Relaxed structures: AlBP2

Hydrostatic pressure was applied to AlBP2. The atoms and the lattice relaxed at each pressure.

AlBP2 (P-4m2), relaxed in TPSSh (VASP):
{"group": "P-4m2", "cell": {"a": 3.487, "c": 5.218}, "sites": [["Al", "1a", 0, 0, 0], ["B", "1c", 0.5, 0.5, 0.5], ["P", "2g", 0, 0.5, 0.2912]]}

AlBP2 (P-4m2), at 4 GPa, relaxed in r2SCAN (VASP):
{"group": "P-4m2", "cell": {"a": 3.445, "c": 5.169}, "sites": [["Al", "1a", 0, 0, 0], ["B", "1c", 0.5, 0.5, 0.5], ["P", "2g", 0, 0.5, 0.2915]]}

AlBP2 (P-4m2), at 4 GPa, relaxed in PBEsol (Quantum ESPRESSO):
{"group": "P-4m2", "cell": {"a": 3.427, "c": 5.17}, "sites": [["Al", "1a", 0, 0, 0], ["B", "1c", 0.5, 0.5, 0.5], ["P", "2g", 0, 0.5, 0.2938]]}

AlBP2 (P-4m2), at 4 GPa, relaxed in LDA (GPAW):
{"group": "P-4m2", "cell": {"a": 3.407, "c": 5.143}, "sites": [["Al", "1a", 0, 0, 0], ["B", "1c", 0.5, 0.5, 0.5], ["P", "2g", 0, 0.5, 0.294]]}

AlBP2 (P-4m2), at 4 GPa, relaxed in TPSSh (VASP):
{"group": "P-4m2", "cell": {"a": 3.444, "c": 5.176}, "sites": [["Al", "1a", 0, 0, 0], ["B", "1c", 0.5, 0.5, 0.5], ["P", "2g", 0, 0.5, 0.292]]}

AlBP2 (P-4m2), at 8 GPa, relaxed in r2SCAN (VASP):
{"group": "P-4m2", "cell": {"a": 3.408, "c": 5.132}, "sites": [["Al", "1a", 0, 0, 0], ["B", "1c", 0.5, 0.5, 0.5], ["P", "2g", 0, 0.5, 0.2922]]}

AlBP2 (P-4m2), at 8 GPa, relaxed in PBEsol (Quantum ESPRESSO):
{"group": "P-4m2", "cell": {"a": 3.389, "c": 5.134}, "sites": [["Al", "1a", 0, 0, 0], ["B", "1c", 0.5, 0.5, 0.5], ["P", "2g", 0, 0.5, 0.2944]]}

AlBP2 (P-4m2), at 8 GPa, relaxed in LDA (GPAW):
{"group": "P-4m2", "cell": {"a": 3.371, "c": 5.109}, "sites": [["Al", "1a", 0, 0, 0], ["B", "1c", 0.5, 0.5, 0.5], ["P", "2g", 0, 0.5, 0.2945]]}

AlBP2 (P-4m2), at 8 GPa, relaxed in TPSSh (VASP):
{"group": "P-4m2", "cell": {"a": 3.406, "c": 5.14}, "sites": [["Al", "1a", 0, 0, 0], ["B", "1c", 0.5, 0.5, 0.5], ["P", "2g", 0, 0.5, 0.2926]]}

AlBP2 (P-4m2), at 12 GPa, relaxed in r2SCAN (VASP):
{"group": "P-4m2", "cell": {"a": 3.375, "c": 5.101}, "sites": [["Al", "1a", 0, 0, 0], ["B", "1c", 0.5, 0.5, 0.5], ["P", "2g", 0, 0.5, 0.2928]]}

AlBP2 (P-4m2), at 12 GPa, relaxed in PBEsol (Quantum ESPRESSO):
{"group": "P-4m2", "cell": {"a": 3.356, "c": 5.102}, "sites": [["Al", "1a", 0, 0, 0], ["B", "1c", 0.5, 0.5, 0.5], ["P", "2g", 0, 0.5, 0.2949]]}

AlBP2 (P-4m2), at 12 GPa, relaxed in LDA (GPAW):
{"group": "P-4m2", "cell": {"a": 3.339, "c": 5.078}, "sites": [["Al", "1a", 0, 0, 0], ["B", "1c", 0.5, 0.5, 0.5], ["P", "2g", 0, 0.5, 0.2951]]}

AlBP2 (P-4m2), at 12 GPa, relaxed in TPSSh (VASP):
{"group": "P-4m2", "cell": {"a": 3.372, "c": 5.108}, "sites": [["Al", "1a", 0, 0, 0], ["B", "1c", 0.5, 0.5, 0.5], ["P", "2g", 0, 0.5, 0.2932]]}
